Relaxed structures: Pb4Te3Se

A uniaxial stress strained Pb4Te3Se along [110]. Positive strain is tensile. The atoms and the rest of the lattice relaxed, so that the only stress is the imposed one.

Pb4Te3Se (Pm-3m), unstable to distortion according to a learned potential, relaxed in LDA (CP2K):
{"group": "Pm-3m", "cell": {"a": 6.272}, "sites": [["Pb", "1a", 0, 0, 0], ["Pb", "3c", 0, 0.5, 0.5], ["Se", "1b", 0.5, 0.5, 0.5], ["Te", "3d", 0, 0, 0.5]]}

Pb4Te3Se (Pm-3m), -2% uniaxial strain along [110], relaxed in PBEsol (GPAW):
{"group": "Cmmm", "cell": {"a": 8.802, "b": 9.1, "c": 6.352}, "sites": [["Pb", "2a", 0, 0, 0], ["Pb", "2b", 0, 0.5, 0], ["Pb", "4f", 0.25, 0.25, 0.5], ["Se", "2c", 0, 0.5, 0.5], ["Te", "2d", 0, 0, 0.5], ["Te", "4e", 0.25, 0.25, 0]]}

Pb4Te3Se (Pm-3m), -2% uniaxial strain along [110], relaxed in LDA (CP2K):
{"group": "Cmmm", "cell": {"a": 8.693, "b": 8.984, "c": 6.273}, "sites": [["Pb", "2a", 0, 0, 0], ["Pb", "2b", 0, 0.5, 0], ["Pb", "4f", 0.25, 0.25, 0.5], ["Se", "2c", 0, 0.5, 0.5], ["Te", "2d", 0, 0, 0.5], ["Te", "4e", 0.25, 0.25, 0]]}

Pb4Te3Se (Pm-3m), -1% uniaxial strain along [110], relaxed in PBEsol (GPAW):
{"group": "Cmmm", "cell": {"a": 8.891, "b": 9.042, "c": 6.352}, "sites": [["Pb", "2a", 0, 0, 0], ["Pb", "2b", 0, 0.5, 0], ["Pb", "4f", 0.25, 0.25, 0.5], ["Se", "2c", 0, 0.5, 0.5], ["Te", "2d", 0, 0, 0.5], ["Te", "4e", 0.25, 0.25, 0]]}

Pb4Te3Se (Pm-3m), -1% uniaxial strain along [110], relaxed in LDA (CP2K):
{"group": "Cmmm", "cell": {"a": 8.781, "b": 8.928, "c": 6.273}, "sites": [["Pb", "2a", 0, 0, 0], ["Pb", "2b", 0, 0.5, 0], ["Pb", "4f", 0.25, 0.25, 0.5], ["Se", "2c", 0, 0.5, 0.5], ["Te", "2d", 0, 0, 0.5], ["Te", "4e", 0.25, 0.25, 0]]}

Pb4Te3Se (Pm-3m), +1% uniaxial strain along [110], relaxed in PBEsol (GPAW):
{"group": "Cmmm", "cell": {"a": 8.921, "b": 9.071, "c": 6.35}, "sites": [["Pb", "2a", 0, 0, 0], ["Pb", "2b", 0, 0.5, 0], ["Pb", "4f", 0.25, 0.25, 0.5], ["Se", "2c", 0, 0.5, 0.5], ["Te", "2d", 0, 0, 0.5], ["Te", "4e", 0.25, 0.25, 0]]}

Pb4Te3Se (Pm-3m), +1% uniaxial strain along [110], relaxed in LDA (CP2K):
{"group": "Cmmm", "cell": {"a": 8.813, "b": 8.959, "c": 6.272}, "sites": [["Pb", "2a", 0, 0, 0], ["Pb", "2b", 0, 0.5, 0], ["Pb", "4f", 0.25, 0.25, 0.5], ["Se", "2c", 0, 0.5, 0.5], ["Te", "2d", 0, 0, 0.5], ["Te", "4e", 0.25, 0.25, 0]]}

Pb4Te3Se (Pm-3m), +2% uniaxial strain along [110], relaxed in PBEsol (GPAW):
{"group": "Cmmm", "cell": {"a": 8.865, "b": 9.161, "c": 6.35}, "sites": [["Pb", "2a", 0, 0, 0], ["Pb", "2b", 0, 0.5, 0], ["Pb", "4f", 0.25, 0.25, 0.5], ["Se", "2c", 0, 0.5, 0.5], ["Te", "2d", 0, 0, 0.5], ["Te", "4e", 0.25, 0.25, 0]]}

Pb4Te3Se (Pm-3m), +2% uniaxial strain along [110], relaxed in PBE (Quantum ESPRESSO):
{"group": "Cmmm", "cell": {"a": 9.068, "b": 9.356, "c": 6.482}, "sites": [["Pb", "2a", 0, 0, 0], ["Pb", "2b", 0, 0.5, 0], ["Pb", "4f", 0.25, 0.25, 0.5], ["Se", "2c", 0, 0.5, 0.5], ["Te", "2d", 0, 0, 0.5], ["Te", "4e", 0.25, 0.25, 0]]}

Pb4Te3Se (Pm-3m), +2% uniaxial strain along [110], relaxed in LDA (CP2K):
{"group": "Cmmm", "cell": {"a": 8.76, "b": 9.047, "c": 6.271}, "sites": [["Pb", "2a", 0, 0, 0], ["Pb", "2b", 0, 0.5, 0], ["Pb", "4f", 0.25, 0.25, 0.5], ["Se", "2c", 0, 0.5, 0.5], ["Te", "2d", 0, 0, 0.5], ["Te", "4e", 0.25, 0.25, 0]]}

Pb4Te3Se (Pm-3m), +2% uniaxial strain along [110], other dimensions held, relaxed in PBEsol (GPAW):
{"group": "Cmmm", "cell": {"a": 8.981, "b": 9.161, "c": 6.351}, "sites": [["Pb", "2a", 0, 0, 0], ["Pb", "2b", 0, 0.5, 0], ["Pb", "4f", 0.25, 0.25, 0.5], ["Se", "2c", 0, 0.5, 0.5], ["Te", "2d", 0, 0, 0.5], ["Te", "4e", 0.25, 0.25, 0]]}

Pb4Te3Se (Pm-3m), +2% uniaxial strain along [110], other dimensions held, relaxed in LDA (CP2K):
{"group": "Cmmm", "cell": {"a": 8.87, "b": 9.047, "c": 6.272}, "sites": [["Pb", "2a", 0, 0, 0], ["Pb", "2b", 0, 0.5, 0], ["Pb", "4f", 0.25, 0.25, 0.5], ["Se", "2c", 0, 0.5, 0.5], ["Te", "2d", 0, 0, 0.5], ["Te", "4e", 0.25, 0.25, 0]]}
